Computed properties of Sn2TiBiO6 (Fm-3m)

This crystal was built from Sr2FeBiO6 (Fm-3m) by replacing Fe by Al, then replacing Al by Ti, then replacing Sr by Sn.

Structure relaxed by PBEsol in the program GPAW. Relaxed separately: the machine-learned potential SevenNet-0 and LDA (VASP).

Computing times, on virtual CPUs of a shared server
Method | k-points | One run
PBEsol (GPAW) | 7×7×7 | 2.6 min on 2 CPUs
LDA (VASP) | 7×7×7 | not given
r2SCAN (VASP) | 7×7×7 | not given
SevenNet-0 | n/a | under 1 s on 1 CPU
One run is the wall time to compute the 10-atom cell from scratch, at fixed geometry with those k-points, plus any analysis of its bands, orbitals and charges, which differs between methods.

A machine-learned potential finds that this structure, once disturbed, distorts and gains at least 319 meV per atom. The density of states is a broadened average over interpolated bands, and can be 20% or more from the value at the Fermi level itself.

data_Sn2TiBiO6
_symmetry_space_group_name_H-M 'Fm-3m'
_symmetry_Int_Tables_number 225
_cell_length_a 8.202
_cell_length_b 8.202
_cell_length_c 8.202
_cell_angle_alpha 90
_cell_angle_beta 90
_cell_angle_gamma 90
loop_
_atom_site_label
_atom_site_fract_x
_atom_site_fract_y
_atom_site_fract_z
O1 0 0 0.2638
Ti1 0 0 0.5
Sn1 0.25 0.25 0.25
Bi1 0 0 0

Method | Formation energy (eV/atom) | Volume per atom (Å³) | Density of states at E_F (states/eV per atom)
PBEsol | −1.478 | 13.80 | 0.20
SevenNet-0 | −1.487 | 14.22 | n/a
LDA | −1.773 | 13.55 | 0.20

It has no band gap in PBEsol, and the states at the Fermi level are mainly O p and Bi s.

At 0 K, SevenNet-0 finds it unstable, with imaginary vibration at the zone centre (down to 206i cm⁻¹).